Relaxed structures: Ag2Al

One point defect at a time was put into Ag2Al: Al vacancy (site 1 of 2); Ag vacancy (site 1 of 4). The perfect cell has 36 atoms. Its lattice was held, and the atoms relaxed.

A neutral Al vacancy (site 1 of 2) in Ag2Al (Cm), 36-atom cell, relaxed in r2SCAN:
35
Lattice="3.6822 4.3709 6.5738 3.6822 -4.3709 6.5738 6.7136 -4.3709 -6.5665" pbc="T T T"
Ag 7.917 -2.916 -4.331
Ag 8.946 -4.371 -2.03
Ag 8.984 -1.465 -2.025
Al 6.636 -2.908 -1.792
Ag 10.382 -5.82 0.016
Ag 10.382 -2.921 0.016
Ag 5.179 -1.455 0.032
Ag 10.388 0 0.034
Al 7.995 -4.371 0.53
Al 7.991 -1.455 0.524
Al 2.799 0 0.534
Ag 11.606 -4.371 2.206
Ag 6.397 -2.909 2.246
Ag 11.599 -1.455 2.243
Ag 6.384 0 2.242
Ag 9.168 -5.83 2.69
Ag 9.168 -2.911 2.69
Ag 3.974 -1.464 2.689
Ag 9.155 0 2.688
Ag 3.974 1.464 2.689
Ag 12.666 -2.906 4.549
Ag 7.444 -4.371 4.559
Ag 7.409 -1.444 4.551
Ag 7.409 1.444 4.551
Al 10.348 -4.371 4.779
Al 5.139 -2.866 4.795
Al 10.318 -1.463 4.782
Al 5.139 2.866 4.795
Ag 8.861 -2.916 6.606
Ag 8.836 0 6.594
Al 11.674 -2.916 7.098
Al 6.442 -1.461 7.056
Al 6.442 1.461 7.056
Ag 10.079 -1.462 8.819
Ag 7.658 0 9.265

A neutral Al vacancy (site 1 of 2) in Ag2Al (Cm), 36-atom cell, relaxed in PBEsol:
35
Lattice="3.6616 4.3608 6.522 3.6616 -4.3608 6.522 6.6299 -4.3608 -6.4889" pbc="T T T"
Ag 7.814 -2.907 -4.28
Ag 8.844 -4.361 -1.985
Ag 8.873 -1.459 -1.979
Al 6.554 -2.902 -1.783
Ag 5.142 -1.451 0.041
Ag 0.016 0 0.01
Al 7.942 -4.361 0.568
Al 7.937 -1.45 0.57
Al 2.794 0 0.564
Ag 11.481 -4.361 2.218
Ag 6.327 -2.903 2.237
Ag 11.475 -1.454 2.242
Ag 6.314 0 2.246
Ag 9.072 -5.815 2.686
Ag 9.072 -2.907 2.686
Ag 3.931 -1.456 2.677
Ag 9.064 0 2.679
Ag 3.931 1.456 2.677
Ag 7.362 -4.361 4.543
Ag 12.535 -2.902 4.543
Ag 7.349 -1.439 4.53
Ag 7.349 1.439 4.53
Al 10.238 -4.361 4.741
Al 5.09 -2.84 4.736
Al 10.216 -1.459 4.739
Al 5.09 2.84 4.736
Ag 3.661 -1.444 6.521
Ag 3.661 1.444 6.521
Ag 8.804 -2.91 6.563
Ag 8.788 0 6.553
Al 6.416 -1.45 7.03
Al 6.416 1.45 7.03
Al 11.598 -2.911 7.092
Ag 9.988 -1.458 8.759
Ag 7.594 0 9.196

A neutral Ag vacancy (site 1 of 4) in Ag2Al (Cm), 36-atom cell, relaxed in r2SCAN:
35
Lattice="3.6822 4.3709 6.5738 3.6822 -4.3709 6.5738 6.7136 -4.3709 -6.5665" pbc="T T T"
Ag 7.897 -2.935 -4.378
Ag 8.95 -4.371 -2.024
Ag 9.011 -1.424 -1.97
Al 6.649 -2.915 -1.815
Ag 10.365 -5.847 0.033
Ag 10.365 -2.895 0.033
Ag 5.178 -1.46 0.016
Al 7.989 -4.371 0.525
Al 8.021 -1.43 0.523
Al 2.766 0 0.496
Ag 6.395 -2.913 2.228
Ag 11.58 -1.436 2.196
Ag 6.381 0 2.238
Ag 11.601 -4.371 2.253
Ag 9.156 0 2.63
Ag 9.178 -5.836 2.682
Ag 9.178 -2.906 2.682
Ag 3.96 -1.46 2.683
Ag 3.96 1.46 2.683
Ag 7.454 -4.371 4.534
Ag 7.428 -1.462 4.544
Ag 7.428 1.462 4.544
Ag 12.694 -2.947 4.604
Al 10.367 -4.371 4.799
Al 5.1 -2.951 4.84
Al 10.331 -1.456 4.759
Al 5.115 0 4.782
Al 5.1 2.951 4.84
Ag 8.861 -2.911 6.589
Ag 8.848 0 6.591
Al 11.703 -2.941 7.097
Al 6.439 -1.469 7.085
Al 6.439 1.469 7.085
Ag 10.077 -1.458 8.802
Ag 7.649 0 9.271

A neutral Ag vacancy (site 1 of 4) in Ag2Al (Cm), 36-atom cell, relaxed in PBEsol:
35
Lattice="3.6616 4.3608 6.522 3.6616 -4.3608 6.522 6.6299 -4.3608 -6.4889" pbc="T T T"
Ag 7.794 -2.93 -4.328
Ag 8.845 -4.361 -1.982
Ag 8.9 -1.424 -1.933
Al 6.569 -2.907 -1.804
Ag 10.278 -5.827 0.049
Ag 10.278 -2.894 0.049
Ag 5.147 -1.457 0.024
Al 2.763 0 0.527
Al 7.932 -4.361 0.568
Al 7.981 -1.422 0.567
Ag 6.326 -2.904 2.221
Ag 11.455 -1.431 2.194
Ag 6.315 0 2.227
Ag 11.478 -4.361 2.254
Ag 9.064 0 2.645
Ag 9.08 -5.819 2.68
Ag 9.08 -2.902 2.68
Ag 3.916 -1.457 2.665
Ag 3.916 1.457 2.665
Ag 7.374 -4.361 4.521
Ag 7.355 -1.458 4.527
Ag 7.355 1.458 4.526
Ag 12.562 -2.937 4.589
Al 10.231 -1.454 4.718
Al 5.065 0 4.723
Al 10.26 -4.361 4.758
Al 5.046 -2.946 4.79
Al 5.046 2.946 4.79
Ag 8.808 -2.904 6.546
Ag 8.796 0 6.547
Al 11.642 -2.938 7.089
Al 6.421 -1.463 7.065
Al 6.421 1.463 7.065
Ag 9.987 -1.457 8.743
Ag 7.588 0 9.202
